Trigonal Cs2Rb2HgSb2 from first principles

This crystal was modelled from Cs2K2HgSb2 (R-3m) by replacing K by Rb.

The geometry is from PBEsol (VASP, 450 eV cutoff) under symmetry constraints. Values from the hybrid HSE06 (VASP), the machine-learned potential PET-MAD-S 1.6 and r2SCAN (VASP) follow a separate relaxation.

Computing times, on virtual CPUs of a shared Intel Xeon server
Method | k-points | One run
PBEsol (VASP) | 5×5×5 | 2.3 min on 1 CPU
r2SCAN (VASP) | 5×5×5 | 4.7 min on 1 CPU
DD-RSH-CAM (VASP) | 3×3×3 | 2.8 min on 8 CPUs
HSE06 (VASP) | 3×3×3 | 2.2 min on 16 CPUs
PET-MAD-S 1.6 | n/a | under 1 s on 1 CPU
One run is the wall time to compute the 7-atom cell from scratch, at fixed geometry with those k-points, plus any analysis of its bands, orbitals and charges, which differs between methods. One run of DD-RSH-CAM (VASP) leaves out the run for its permittivity. Semilocal runs correct the energies, forces and stresses of HSE06 (VASP) for a coarse k-mesh, and a single run's time leaves them out.

Spin-orbit coupling is left out of the properties listed below, though the crystal holds Hg and Sb. The HSE06 k-mesh is coarse, which can put its gap about 0.05 eV off.

The crystal is trigonal (R-3m). Its primitive cell in extended XYZ format, in Å:
7
Lattice="3.1338 5.4279 0 -3.1338 5.4279 0 0 -3.6186 10.4227" pbc="T T T"
Rb 0 3.619 1.484
Rb 0 3.619 8.938
Sb 0 0 2.657
Sb 0 7.237 7.765
Cs 0 0 6.443
Cs 0 7.237 3.98
Hg 0 0 0

At 0 K, PBEsol finds no imaginary vibration at the zone centre, though PET-MAD-S 1.6 finds almost no stiffness against one strain.

Property | PBEsol | HSE06 | PET-MAD-S 1.6 | r2SCAN
Band gap (eV) | 0.75 | 1.25 | n/a | 1.04
Formation energy (eV/atom) | −0.447 | −0.516 | −0.583 | −0.583
Volume per atom (Å³) | 50.65 | 53.59 | 52.56 | 52.95
Bulk modulus (GPa) | 12 | n/a | n/a | 11
Harmonic-mean electron mass (m_e) | 0.268 | 0.275 | n/a | 0.290
Harmonic-mean hole mass (m_e) | 1.08 | 1.21 | n/a | 1.27
Shear modulus (GPa) | 5 | n/a | n/a | 4
Debye temperature from elasticity (K) | 95 | n/a | n/a | 91

In PBEsol the gap is indirect; the valence edge is mainly Sb p. HLE16 in the program VASP disagrees on the harmonic-mean electron mass, giving 0.506 m_e. The hybrid DD-RSH-CAM in the program VASP disagrees on the band gap, giving 1.73 eV.